Relaxed structures: Pt2HgSe3

One point defect at a time was put into Pt2HgSe3: Se vacancy; Pt vacancy (6-fold site); Hg vacancy. The perfect cell has 36 atoms. Its lattice was held, and the atoms relaxed.

Pt2HgSe3 (P-3m1), relaxed in LDA:
{"group": "P-3m1", "cell": {"a": 7.329, "c": 5.179}, "sites": [["Hg", "2d", "1/3", "2/3", 0.3466], ["Pt", "1a", 0, 0, 0], ["Pt", "3e", 0, 0.5, 0], ["Se", "6i", 0.172, 0.344, 0.7537]]}

A neutral Se vacancy in Pt2HgSe3 (P-3m1), 36-atom cell, relaxed in LDA:
35
Lattice="7.3292 0 5.1789 -3.6646 6.3473 5.1789 -3.6646 -6.3473 5.1789" pbc="T T T"
Se 0.009 -2.185 3.913
Se -1.912 1.088 3.906
Se 1.971 1.18 3.857
Pt 0.031 0.035 5.137
Pt -1.839 -3.159 5.171
Pt -3.666 -0.029 5.211
Pt 3.654 -0.01 5.16
Pt -1.816 3.19 5.153
Se 0.09 2.235 6.34
Se -3.745 -4.107 6.364
Se 1.87 -1.093 6.436
Se 5.432 -1.085 6.444
Se -1.773 5.261 6.434
Se -1.859 -1.093 6.461
Hg -0.014 -4.258 6.968
Hg 3.649 2.045 7.043
Hg -3.636 2.115 6.969
Hg -3.529 -2.16 8.576
Hg 3.552 -2.146 8.588
Hg -0.02 4.201 8.556
Se 1.69 -5.169 9.075
Se -1.839 1.045 9.099
Se 1.869 1.042 9.131
Se -5.437 1.093 9.082
Se 3.644 4.173 9.11
Pt 3.63 -6.311 10.34
Pt -3.652 -0.031 10.336
Pt -1.619 -3.116 10.37
Pt 1.63 -3.108 10.397
Pt 0.007 -0.086 10.421
Pt -1.835 3.144 10.374
Pt 1.813 3.155 10.376
Se -1.858 -1.097 11.633
Se 1.855 -1.094 11.669
Se -0.01 2.17 11.656

A neutral Pt vacancy (6-fold site) in Pt2HgSe3 (P-3m1), 36-atom cell, relaxed in LDA:
{"group": "R-3", "cell": {"a": 12.695, "c": 15.537}, "sites": [["Hg", "18f", 0.0036, 0.6751, 0.7831], ["Pt", "6c", 0, 0, 0.335], ["Pt", "9e", 0, 0.5, 0], ["Pt", "18f", 0.0015, 0.5044, 0.6699], ["Se", "18f", 0.0003, 0.8202, 0.9124], ["Se", "18f", 0.0008, 0.829, 0.5845], ["Se", "18f", 0.0008, 0.1711, 0.7462]]}

A neutral Hg vacancy in Pt2HgSe3 (P-3m1), 36-atom cell, relaxed in LDA:
{"group": "R3", "cell": {"a": 12.695, "c": 15.537}, "sites": [["Hg", "3a", 0, 0, 0.2183], ["Hg", "3a", 0, 0, 0.8838], ["Hg", "9b", 0.001, 0.3338, 0.1154], ["Pt", "9b", 0.0006, 0.1666, 0.3341], ["Pt", "9b", 0.0008, 0.6668, 0.9986], ["Pt", "9b", 0.1664, 0.0002, 0.6682], ["Pt", "9b", 0.1669, 0.0006, 0.9999], ["Se", "9b", 0.0001, 0.8391, 0.7478], ["Se", "9b", 0.0004, 0.8386, 0.0815], ["Se", "9b", 0.0025, 0.4962, 0.2524], ["Se", "9b", 0.1589, 0.3339, 0.9176], ["Se", "9b", 0.1611, 0.3353, 0.2519], ["Se", "9b", 0.1651, 0.1649, 0.415]]}
